Relaxed structures: Bi2Te

In Bi2Te, every Bi atom was replaced by P or Ta. Each began in the structure of Bi2Te, and the atoms and the lattice relaxed within its symmetry.

Bi2Te (P4/nmm), unstable to distortion according to a learned potential, relaxed in rev-vdW-DF2 (VASP):
{"group": "P4/nmm", "origin": 2, "cell": {"a": 3.945, "c": 12.165}, "sites": [["Bi", "2c", 0.25, 0.25, 0.2658], ["Bi", "2c", 0.25, 0.25, 0.9287], ["Te", "2c", 0.25, 0.25, 0.6075]]}

P2Te (P4/nmm), unstable to distortion according to a learned potential, relaxed in rev-vdW-DF2 (VASP):
{"group": "P4/nmm", "origin": 2, "cell": {"a": 3.746, "c": 9.33}, "sites": [["P", "2c", 0.25, 0.25, 0.0132], ["P", "2c", 0.25, 0.25, 0.254], ["Te", "2c", 0.25, 0.25, 0.671]]}

Ta2Te (P4/nmm), relaxed in rev-vdW-DF2 (VASP):
{"group": "P4/nmm", "origin": 2, "cell": {"a": 3.449, "c": 10.895}, "sites": [["Ta", "2c", 0.25, 0.25, 0.2104], ["Ta", "2c", 0.25, 0.25, 0.9294], ["Te", "2c", 0.25, 0.25, 0.6456]]}
